Relaxed structures: V2MoMn

One point defect at a time was put into V2MoMn: V-on-Mn antisite; Mo-on-Mn antisite; Mo vacancy. The perfect cell has 32 atoms. Its lattice was held, and the atoms relaxed.

A neutral V-on-Mn antisite in V2MoMn (P4/mmm), 32-atom cell, relaxed in r2SCAN:
{"group": "I4/mmm", "cell": {"a": 8.371, "c": 11.898}, "sites": [["Mn", "2a", 0, 0, 0], ["Mn", "4c", 0, 0.5, 0], ["Mn", "4d", 0, 0.5, 0.25], ["Mn", "4e", 0, 0, 0.2491], ["Mo", "8f", 0.25, 0.25, 0.25], ["Mo", "8h", 0.2495, 0.2495, 0.5], ["V", "2b", 0, 0, 0.5], ["V", "16n", 0, 0.2487, 0.1246], ["V", "16n", 0, 0.2538, 0.3733]]}

A neutral V-on-Mn antisite in V2MoMn (P4/mmm), 32-atom cell, relaxed in PBEsol:
{"group": "I4/mmm", "cell": {"a": 8.318, "c": 11.824}, "sites": [["Mn", "2a", 0, 0, 0], ["Mn", "4c", 0, 0.5, 0], ["Mn", "4d", 0, 0.5, 0.25], ["Mn", "4e", 0, 0, 0.249], ["Mo", "8f", 0.25, 0.25, 0.25], ["Mo", "8h", 0.2499, 0.2499, 0.5], ["V", "2b", 0, 0, 0.5], ["V", "16n", 0, 0.2488, 0.1247], ["V", "16n", 0, 0.2532, 0.3736]]}

A neutral Mo-on-Mn antisite in V2MoMn (P4/mmm), 32-atom cell, relaxed in r2SCAN:
{"group": "I4/mmm", "cell": {"a": 8.371, "c": 11.898}, "sites": [["Mn", "2a", 0, 0, 0], ["Mn", "4c", 0, 0.5, 0], ["Mn", "4d", 0, 0.5, 0.25], ["Mn", "4e", 0, 0, 0.2475], ["Mo", "2b", 0, 0, 0.5], ["Mo", "8f", 0.25, 0.25, 0.25], ["Mo", "8h", 0.2481, 0.2481, 0], ["V", "16n", 0, 0.2485, 0.1249], ["V", "16n", 0, 0.2547, 0.3733]]}

A neutral Mo-on-Mn antisite in V2MoMn (P4/mmm), 32-atom cell, relaxed in PBEsol:
{"group": "I4/mmm", "cell": {"a": 8.318, "c": 11.824}, "sites": [["Mn", "2a", 0, 0, 0], ["Mn", "4c", 0, 0.5, 0], ["Mn", "4d", 0, 0.5, 0.25], ["Mn", "4e", 0, 0, 0.2476], ["Mo", "2b", 0, 0, 0.5], ["Mo", "8f", 0.25, 0.25, 0.25], ["Mo", "8h", 0.2479, 0.2479, 0], ["V", "16n", 0, 0.2486, 0.1249], ["V", "16n", 0, 0.2544, 0.3735]]}

A neutral Mo vacancy in V2MoMn (P4/mmm), 32-atom cell, relaxed in r2SCAN:
{"group": "I4/mmm", "cell": {"a": 8.371, "c": 11.898}, "sites": [["Mn", "8f", 0.25, 0.25, 0.25], ["Mn", "8h", 0.2483, 0.2483, 0], ["Mo", "2b", 0, 0, 0.5], ["Mo", "4c", 0, 0.5, 0], ["Mo", "4d", 0, 0.5, 0.25], ["Mo", "4e", 0, 0, 0.2478], ["V", "16n", 0, 0.2441, 0.1203], ["V", "16n", 0, 0.2515, 0.3732]]}

A neutral Mo vacancy in V2MoMn (P4/mmm), 32-atom cell, relaxed in PBEsol:
{"group": "I4/mmm", "cell": {"a": 8.318, "c": 11.824}, "sites": [["Mn", "8f", 0.25, 0.25, 0.25], ["Mn", "8h", 0.2486, 0.2486, 0], ["Mo", "2b", 0, 0, 0.5], ["Mo", "4c", 0, 0.5, 0], ["Mo", "4d", 0, 0.5, 0.25], ["Mo", "4e", 0, 0, 0.2477], ["V", "16n", 0, 0.2443, 0.1205], ["V", "16n", 0, 0.2512, 0.3734]]}
